Computed properties of LaNiIn3 (I-4m2)

LaNiIn3 was built from LaNiGa3 (I-4m2) by replacing Ga by In.

r2SCAN: meta-GGA DFT (our DFT code), gave the structure
HSE06: hybrid DFT (our DFT code), relaxed for itself
PBEsol: plane-wave DFT (our DFT code), relaxed for itself
SevenNet-l3i5: machine-learned potential, relaxed for itself

Computing times, on virtual CPUs of a shared AMD EPYC server
Method | k-points | One run
r2SCAN (our DFT code) | 9×9×9 | 68 s on 1 CPU
r2SCAN (VASP) | 9×9×9 | not given
PBEsol (our DFT code) | 9×9×9 | 37 s on 1 CPU
LAK (VASP) | 9×9×9 | not given
rMS-RPBEl (VASP) | 9×9×9 | not given
HSE06 (our DFT code) | 7×7×7 | 77 s on 4 CPUs
SevenNet-l3i5 | n/a | under 1 s on 1 CPU
One run is the wall time to compute the 5-atom cell from scratch, at fixed geometry with those k-points, plus any analysis of its bands, orbitals and charges, which differs between methods.

A machine-learned potential finds that this structure, once disturbed, distorts and gains at least 68 meV per atom. The properties listed below are for a state with no moment on Ni. HSE06 tends to make a metal's bands too wide and its moments too large, so a GGA is often nearer to measurement. The density of states is a broadened average over interpolated bands, and can be 20% or more from the value at the Fermi level itself.

{"space_group": "I-4m2 (No. 119)", "abc_angstrom": [4.5, 4.5, 11.755], "angles": [90, 90, 90], "sites": [["Ni", "2d", 0.5, 0, 0.25], ["In", "2c", 0, 0.5, 0.25], ["In", "4e", 0, 0, 0.3818], ["La", "2a", 0, 0, 0]]}

Method | Formation energy (eV/atom) | Volume per atom (Å³) | Density of states at E_F (states/eV per atom) | Highest phonon at Γ (cm⁻¹)
r2SCAN | −0.330 | 23.80 | 0.61 | 188
HSE06 | −0.338 | 23.80 | 0.45 | 190
PBEsol | −0.257 | 23.04 | 0.64 | 190
SevenNet-l3i5 | −0.243 | 24.18 | n/a | 183

It has no band gap in r2SCAN, and the states at the Fermi level are mainly Ni d and In p. It has none in HSE06 either.

At 0 K, r2SCAN finds it unstable, with imaginary vibration at the zone centre (down to 35i cm⁻¹).